Relaxed structures: MoIr

In MoIr, every Ir atom was replaced by Co, Ni or Ru. Each began in the structure of MoIr, and the atoms and the lattice relaxed within its symmetry.

MoIr (Pmma), relaxed in optB88-vdW (VASP):
{"group": "Pmma", "cell": {"a": 4.459, "b": 2.78, "c": 4.86}, "sites": [["Ir", "2f", 0.25, 0.5, 0.3243], ["Mo", "2e", 0.25, 0, 0.8297]]}

MoIr (Pmma), relaxed in MS1 (VASP):
{"group": "Pmma", "cell": {"a": 4.408, "b": 2.746, "c": 4.796}, "sites": [["Ir", "2f", 0.25, 0.5, 0.3261], ["Mo", "2e", 0.25, 0, 0.829]]}

MoIr (Pmma), relaxed in HSEsol (our DFT code):
{"group": "Pmma", "cell": {"a": 4.389, "b": 2.725, "c": 4.764}, "sites": [["Ir", "2f", 0.25, 0.5, 0.3238], ["Mo", "2e", 0.25, 0, 0.8291]]}

MoCo (Pmma), relaxed in PBEsol (our DFT code):
{"group": "Pmma", "cell": {"a": 4.208, "b": 2.61, "c": 4.544}, "sites": [["Co", "2f", 0.25, 0.5, 0.3308], ["Mo", "2e", 0.25, 0, 0.8163]]}

MoCo (Pmma), relaxed in optB88-vdW (VASP):
{"group": "Pmma", "cell": {"a": 4.251, "b": 2.64, "c": 4.595}, "sites": [["Co", "2f", 0.25, 0.5, 0.331], ["Mo", "2e", 0.25, 0, 0.8162]]}

MoCo (Pmma), relaxed in MS1 (VASP):
{"group": "Pmma", "cell": {"a": 4.229, "b": 2.607, "c": 4.56}, "sites": [["Co", "2f", 0.25, 0.5, 0.3318], ["Mo", "2e", 0.25, 0, 0.8158]]}

MoCo (Pmma), relaxed in HSEsol (our DFT code):
{"group": "Pmma", "cell": {"a": 4.187, "b": 2.568, "c": 4.516}, "sites": [["Co", "2f", 0.25, 0.5, 0.3312], ["Mo", "2e", 0.25, 0, 0.8139]]}

MoNi (Pmma), relaxed in optB88-vdW (VASP):
{"group": "Pmma", "cell": {"a": 4.279, "b": 2.629, "c": 4.677}, "sites": [["Mo", "2e", 0.25, 0, 0.8265], ["Ni", "2f", 0.25, 0.5, 0.3436]]}

MoNi (Pmma), relaxed in MS1 (VASP):
{"group": "Pmma", "cell": {"a": 4.244, "b": 2.601, "c": 4.633}, "sites": [["Mo", "2e", 0.25, 0, 0.8258], ["Ni", "2f", 0.25, 0.5, 0.3442]]}

MoNi (Pmma), relaxed in HSEsol (our DFT code):
{"group": "Pmma", "cell": {"a": 4.191, "b": 2.567, "c": 4.621}, "sites": [["Mo", "2e", 0.25, 0, 0.8274], ["Ni", "2f", 0.25, 0.5, 0.3474]]}

MoRu (Pmma), relaxed in optB88-vdW (VASP):
{"group": "Pmma", "cell": {"a": 4.408, "b": 2.817, "c": 4.775}, "sites": [["Mo", "2e", 0.25, 0, 0.8201], ["Ru", "2f", 0.25, 0.5, 0.3175]]}

MoRu (Pmma), relaxed in MS1 (VASP):
{"group": "Pmma", "cell": {"a": 4.378, "b": 2.809, "c": 4.714}, "sites": [["Mo", "2e", 0.25, 0, 0.8149], ["Ru", "2f", 0.25, 0.5, 0.3154]]}

MoRu (Pmma), relaxed in HSEsol (our DFT code):
{"group": "Pmma", "cell": {"a": 4.314, "b": 2.789, "c": 4.67}, "sites": [["Mo", "2e", 0.25, 0, 0.8139], ["Ru", "2f", 0.25, 0.5, 0.3129]]}

MoNi (Pmma), held on the lattice of MoIr, relaxed in PBEsol (our DFT code):
{"group": "Pmma", "cell": {"a": 4.407, "b": 2.747, "c": 4.798}, "sites": [["Mo", "2e", 0.25, 0, 0.8279], ["Ni", "2f", 0.25, 0.5, 0.3426]]}

MoNi (Pmma), held on the lattice of MoIr, relaxed in optB88-vdW (VASP):
{"group": "Pmma", "cell": {"a": 4.459, "b": 2.78, "c": 4.86}, "sites": [["Mo", "2e", 0.25, 0, 0.8299], ["Ni", "2f", 0.25, 0.5, 0.3433]]}

MoNi (Pmma), held on the lattice of MoIr, relaxed in r2SCAN (VASP):
{"group": "Pmma", "cell": {"a": 4.433, "b": 2.763, "c": 4.831}, "sites": [["Mo", "2e", 0.25, 0, 0.8294], ["Ni", "2f", 0.25, 0.5, 0.3446]]}

MoNi (Pmma), held on the lattice of MoIr, relaxed in MS1 (VASP):
{"group": "Pmma", "cell": {"a": 4.408, "b": 2.746, "c": 4.796}, "sites": [["Mo", "2e", 0.25, 0, 0.8282], ["Ni", "2f", 0.25, 0.5, 0.3454]]}

MoNi (Pmma), held on the lattice of MoIr, relaxed in HSE06 (our DFT code):
{"group": "Pmma", "cell": {"a": 4.412, "b": 2.74, "c": 4.792}, "sites": [["Mo", "2e", 0.25, 0, 0.8326], ["Ni", "2f", 0.25, 0.5, 0.3477]]}

MoNi (Pmma), held on the lattice of MoIr, relaxed in HSEsol (our DFT code):
{"group": "Pmma", "cell": {"a": 4.389, "b": 2.725, "c": 4.764}, "sites": [["Mo", "2e", 0.25, 0, 0.8308], ["Ni", "2f", 0.25, 0.5, 0.3474]]}
